Relaxed structures: WO3

One point defect at a time was put into WO3: O vacancy (next to 1 W); W vacancy; H interstitial. The perfect cell has 32 atoms. Its lattice was held, and the atoms relaxed.

A neutral O vacancy (next to 1 W) in WO3 (P4/nmm), 32-atom cell, spin-polarized, relaxed in PBE (VASP):
{"group": "I4mm", "cell": {"a": 10.732, "c": 7.968}, "sites": [["O", "2a", 0, 0, 0.4998], ["O", "4b", 0, 0.5, 0.4903], ["O", "8c", 0.1219, 0.1219, 0.7752], ["O", "8c", 0.1227, 0.1227, 0.2346], ["O", "8c", 0.24, 0.24, 0.5003], ["O", "16e", 0.1255, 0.374, 0.7439], ["W", "2a", 0, 0, 0.2684], ["W", "2a", 0, 0, 0.7304], ["W", "4b", 0, 0.5, 0.213], ["W", "8c", 0.2497, 0.2497, 0.2766]]}

A neutral W vacancy in WO3 (P4/nmm), 32-atom cell, relaxed in PBE (VASP):
{"group": "I4mm", "cell": {"a": 10.732, "c": 7.968}, "sites": [["O", "2a", 0, 0, 0.4792], ["O", "2a", 0, 0, 0.957], ["O", "4b", 0, 0.5, 0.0007], ["O", "8c", 0.1243, 0.1243, 0.7434], ["O", "8c", 0.1251, 0.1251, 0.2487], ["O", "8c", 0.2452, 0.2452, 0.5114], ["O", "16e", 0.1241, 0.3754, 0.7554], ["W", "2a", 0, 0, 0.7048], ["W", "4b", 0, 0.5, 0.2225], ["W", "8c", 0.2388, 0.2388, 0.2842]]}

A neutral H interstitial in WO3 (P4/nmm), 32-atom cell, spin-polarized, relaxed in PBE (VASP):
{"group": "I-4m2", "cell": {"a": 10.732, "c": 7.968}, "sites": [["H", "2d", 0, 0.5, 0.75], ["O", "8g", 0.1248, 0.1248, 0.5], ["O", "8g", 0.1249, 0.1249, 0], ["O", "8i", 0, 0.2493, 0.7464], ["O", "8i", 0, 0.2498, 0.2461], ["O", "16j", 0.1252, 0.3747, 0.4996], ["W", "8i", 0, 0.2499, 0.4681], ["W", "8i", 0, 0.2499, 0.9685]]}
